Relaxed structures: Ta4CN

One point defect at a time was put into Ta4CN: Ta vacancy (next to 1 C and 2 N); N interstitial; H interstitial. The perfect cell has 36 atoms. Its lattice was held, and the atoms relaxed.

A neutral Ta vacancy (next to 1 C and 2 N) in Ta4CN (C2/m), 36-atom cell, relaxed in r2SCAN:
35
Lattice="5.5844 -4.6476 0.003 -5.5844 -4.6476 -0.003 -0.4126 -4.6476 -9.4138" pbc="T T T"
C 5.14 -9.295 -9.388
Ta -2.363 -10.867 -8.47
Ta -2.363 -7.723 -8.47
Ta 3.172 -9.295 -8.422
Ta 0.271 -12.424 -8.072
Ta 0.272 -6.167 -8.072
Ta 0.244 -9.295 -8.035
N -1.675 -9.295 -7.056
N 3.893 -7.721 -7.073
N -1.692 -6.222 -7.076
Ta -3.634 -9.295 -6.129
Ta 1.923 -7.756 -6.053
Ta -3.662 -6.187 -6.056
Ta -1.048 -10.853 -5.659
Ta -1.048 -7.738 -5.659
Ta -1.07 -4.648 -5.676
C -2.992 -7.736 -4.7
C 2.592 -6.207 -4.697
C -3.003 -4.648 -4.672
Ta 0.615 -6.175 -3.796
Ta 0.615 -3.121 -3.796
Ta 0.637 -9.295 -3.676
Ta 3.207 -7.761 -3.264
Ta -2.378 -6.182 -3.267
Ta 3.234 -4.648 -3.324
N 1.27 -7.695 -2.388
N -4.314 -6.248 -2.391
N 1.294 -4.648 -2.327
Ta -0.622 -7.77 -1.382
Ta -0.639 -4.648 -1.394
Ta -0.622 -1.525 -1.382
Ta 1.955 -6.247 -0.974
Ta 1.955 -3.048 -0.974
C 0.023 -6.21 -0.003
C 0.023 -3.085 -0.003

A neutral Ta vacancy (next to 1 C and 2 N) in Ta4CN (C2/m), 36-atom cell, relaxed in PBEsol:
35
Lattice="5.5521 -4.6334 -0.0048 -5.5521 -4.6334 0.0048 -0.3971 -4.6334 -9.3738" pbc="T T T"
C 5.137 -9.267 -9.36
Ta -2.328 -10.835 -8.421
Ta 3.175 -9.267 -8.387
Ta -2.328 -7.698 -8.421
Ta 0.273 -12.382 -8.034
Ta 0.248 -9.267 -8.004
Ta 0.273 -6.151 -8.034
N -1.662 -9.267 -7.026
N 3.877 -7.702 -7.05
N -1.675 -6.199 -7.045
Ta -3.604 -9.267 -6.092
Ta 1.922 -7.732 -6.03
Ta -3.63 -6.168 -6.025
Ta -1.06 -4.633 -5.658
Ta -1.04 -10.818 -5.642
Ta -1.04 -7.716 -5.642
C -2.969 -7.713 -4.676
C 2.583 -6.188 -4.68
C -2.979 -4.633 -4.65
Ta 0.621 -6.157 -3.77
Ta 0.621 -3.11 -3.77
Ta 0.643 -9.267 -3.659
Ta 3.19 -7.733 -3.261
Ta -2.362 -6.167 -3.257
Ta 3.218 -4.633 -3.316
N 1.27 -7.681 -2.373
N -4.282 -6.219 -2.368
N 1.288 -4.633 -2.32
Ta -0.613 -7.748 -1.375
Ta -0.63 -4.633 -1.389
Ta -0.613 -1.519 -1.375
Ta 1.938 -6.222 -0.982
Ta 1.938 -3.045 -0.982
C 0.02 -6.19 -0.005
C 0.02 -3.076 -0.005

A neutral N interstitial in Ta4CN (C2/m), 36-atom cell, relaxed in r2SCAN:
37
Lattice="5.5844 -4.6476 0.003 -5.5844 -4.6476 -0.003 -0.4126 -4.6476 -9.4138" pbc="T T T"
C -0.306 -10.844 -9.357
Ta -2.331 -10.844 -8.47
Ta -2.363 -7.752 -8.452
Ta 3.221 -9.289 -8.449
Ta 0.258 -12.402 -8.013
Ta 0.258 -9.287 -8.013
Ta 0.255 -6.197 -8.038
N -1.694 -9.302 -7.053
N -1.703 -6.197 -7.074
N 3.89 -7.739 -7.05
Ta -3.642 -9.306 -6.088
Ta 1.943 -7.735 -6.085
Ta -3.653 -6.197 -6.105
Ta -1.05 -7.731 -5.668
Ta -1.05 -4.663 -5.668
Ta -1.042 -10.844 -5.646
C 2.579 -9.299 -4.713
C -3.006 -7.742 -4.716
C 2.585 -6.197 -4.697
Ta 0.609 -9.285 -3.771
Ta 0.609 -3.109 -3.771
Ta 0.633 -6.197 -3.746
Ta 3.231 -7.751 -3.33
Ta -2.366 -6.197 -3.321
Ta 3.231 -4.643 -3.33
N -4.407 -6.197 -2.438
N 1.287 -7.757 -2.34
N 1.287 -4.637 -2.34
Ta -0.657 -7.72 -1.367
Ta -0.657 -4.673 -1.367
Ta -0.671 -1.549 -1.383
N -2.171 -6.197 -1.171
Ta 1.975 -6.197 -0.954
Ta -3.624 -4.664 -0.969
Ta 1.96 -3.082 -0.966
C -5.579 -4.645 -0.005
C 0.005 -3.101 -0.002

A neutral N interstitial in Ta4CN (C2/m), 36-atom cell, relaxed in PBEsol:
37
Lattice="5.5521 -4.6334 -0.0048 -5.5521 -4.6334 0.0048 -0.3971 -4.6334 -9.3738" pbc="T T T"
C -0.292 -10.811 -9.318
Ta -2.3 -10.811 -8.423
Ta 3.223 -9.264 -8.406
Ta -2.329 -7.725 -8.401
Ta 0.266 -12.365 -7.984
Ta 0.266 -9.257 -7.984
Ta 0.258 -6.178 -8.005
N -1.675 -9.273 -7.02
N 3.877 -7.717 -7.025
N -1.684 -6.178 -7.041
Ta -3.61 -9.277 -6.056
Ta 1.943 -7.712 -6.061
Ta -3.621 -6.178 -6.069
Ta -1.045 -7.709 -5.652
Ta -1.045 -4.647 -5.652
Ta -1.035 -10.811 -5.633
C 2.569 -9.269 -4.697
C -2.983 -7.72 -4.693
C 2.576 -6.178 -4.682
Ta 0.618 -9.255 -3.746
Ta 0.643 -6.178 -3.722
Ta 0.618 -3.101 -3.746
Ta 3.214 -7.726 -3.323
Ta -2.354 -6.178 -3.305
Ta 3.214 -4.63 -3.323
N -4.378 -6.178 -2.419
N 1.285 -7.731 -2.335
N 1.285 -4.625 -2.335
Ta -0.646 -7.696 -1.357
Ta -0.646 -4.66 -1.357
Ta -0.664 -1.544 -1.372
N -2.151 -6.178 -1.164
Ta 1.959 -6.178 -0.964
Ta -3.61 -4.654 -0.971
Ta 1.942 -3.069 -0.976
C -5.548 -4.633 0.005
C 0.004 -3.09 0

A neutral H interstitial in Ta4CN (C2/m), 36-atom cell, relaxed in r2SCAN:
37
Lattice="5.5844 -4.6476 0.003 -5.5844 -4.6476 -0.003 -0.4126 -4.6476 -9.4138" pbc="T T T"
C -0.456 -10.892 -9.406
C 5.094 -9.337 -9.406
C -0.456 -7.782 -9.406
Ta -2.421 -10.882 -8.463
Ta 3.162 -9.337 -8.457
Ta -2.421 -7.792 -8.463
Ta 0.184 -12.433 -8.033
Ta 0.19 -9.337 -8.03
Ta 0.184 -6.242 -8.033
N -1.76 -9.337 -7.064
N 3.82 -7.786 -7.063
N -1.764 -6.241 -7.066
Ta -3.708 -9.337 -6.094
Ta 1.874 -7.788 -6.093
Ta -3.711 -6.239 -6.096
Ta -1.098 -10.886 -5.67
Ta -1.098 -7.788 -5.67
Ta -1.102 -4.689 -5.669
C 2.526 -9.337 -4.711
C -3.063 -7.802 -4.726
C 2.521 -6.224 -4.723
Ta 0.57 -9.337 -3.757
Ta 0.57 -6.237 -3.751
Ta 0.57 -3.142 -3.751
Ta 3.175 -7.752 -3.36
Ta -2.409 -6.274 -3.363
Ta 3.184 -4.689 -3.322
N 1.234 -7.79 -2.359
N -4.35 -6.236 -2.362
N 1.256 -4.689 -2.353
H -2.273 -4.689 -2.227
Ta -0.71 -7.783 -1.387
Ta -0.646 -4.689 -1.353
Ta -0.71 -1.596 -1.387
Ta 1.905 -6.246 -0.96
Ta 1.905 -3.133 -0.96
Ta -3.727 -4.689 -0.927

A neutral H interstitial in Ta4CN (C2/m), 36-atom cell, relaxed in PBEsol:
37
Lattice="5.5521 -4.6334 -0.0048 -5.5521 -4.6334 0.0048 -0.3971 -4.6334 -9.3738" pbc="T T T"
C -0.44 -10.859 -9.366
C 5.077 -9.309 -9.374
C -0.44 -7.758 -9.366
Ta -2.387 -10.849 -8.414
Ta 3.162 -9.309 -8.414
Ta -2.387 -7.768 -8.414
Ta 0.192 -12.396 -8.002
Ta 0.197 -9.309 -7.998
Ta 0.192 -6.221 -8.002
N -1.74 -9.309 -7.031
N 3.808 -7.762 -7.039
N -1.744 -6.222 -7.034
Ta -3.675 -9.309 -6.063
Ta 1.875 -7.764 -6.068
Ta -3.677 -6.22 -6.063
Ta -1.092 -10.853 -5.654
Ta -1.092 -7.764 -5.654
Ta -1.096 -4.675 -5.655
C 2.518 -9.309 -4.695
C -3.039 -7.779 -4.702
C 2.513 -6.204 -4.707
Ta 0.579 -9.309 -3.731
Ta 0.581 -6.218 -3.726
Ta 0.581 -3.132 -3.726
Ta 3.157 -7.731 -3.35
Ta -2.395 -6.253 -3.345
Ta 3.168 -4.675 -3.316
N 1.229 -7.765 -2.35
N -4.323 -6.219 -2.345
N 1.252 -4.675 -2.345
H -2.257 -4.675 -2.221
Ta -0.701 -7.759 -1.378
Ta -0.701 -1.591 -1.378
Ta -0.638 -4.675 -1.345
Ta 1.888 -6.226 -0.968
Ta 1.888 -3.124 -0.968
Ta -3.71 -4.675 -0.933
